Trigonal Sc4AgNi2Cd from first principles

Sc4AgNi2Cd was built from Sc4RhNi2Zn (R-3m) by replacing Rh by Ag, then replacing Zn by Cd.

The geometry is from r2SCAN (500 eV cutoff) under symmetry constraints. Values from the hybrid HSE06 and PBEsol follow a separate relaxation.

Computing times, on virtual CPUs of a shared AMD EPYC server
Method | k-points | One run
r2SCAN | 9×9×9 | 92 s on 1 CPU
PBEsol | 9×9×9 | 58 s on 1 CPU
r2SCAN+rVV10 | 9×9×9 | 58 s on 1 CPU
HSE06 | 7×7×7 | 49 s on 8 CPUs
HISS | 7×7×7 | 81 s on 8 CPUs
One run is the wall time to compute the 8-atom cell from scratch, at fixed geometry with those k-points, plus any analysis of its bands, orbitals and charges, which differs between methods.

The properties listed below are for a state with no moment on Ni. HSE06 tends to make a metal's bands too wide and its moments too large, so a GGA is often nearer to measurement. The density of states is a broadened average over interpolated bands, and can be 20% or more from the value at the Fermi level itself.

data_Sc4AgNi2Cd
_symmetry_space_group_name_H-M 'R-3m'
_symmetry_Int_Tables_number 166
_cell_length_a 4.687
_cell_length_b 4.687
_cell_length_c 23.004
_cell_angle_alpha 90
_cell_angle_beta 90
_cell_angle_gamma 120
loop_
_atom_site_label
_atom_site_fract_x
_atom_site_fract_y
_atom_site_fract_z
Sc1 0 0 0.1226
Sc2 0 0 0.373
Ni1 0 0 0.2471
Cd1 0 0 0.5
Ag1 0 0 0

Property | Method and value
Formation energy (eV/atom) | r2SCAN gives −0.317, HSE06 gives −0.317, PBEsol gives −0.327
Volume per atom (Å³) | r2SCAN gives 18.23, HSE06 gives 18.44, PBEsol gives 17.76
Bulk modulus (GPa) | r2SCAN gives 97, PBEsol gives 100
Density of states at E_F (states/eV per atom) | r2SCAN gives 0.68, HSE06 gives 0.56, PBEsol gives 0.75
Shear modulus (GPa) | r2SCAN gives 32, PBEsol gives 30
Debye temperature from elasticity (K) | r2SCAN gives 297, PBEsol gives 288

It has no band gap in r2SCAN. It has none in HSE06 or HISS either.

At 0 K, PBEsol finds no imaginary vibration at the zone centre.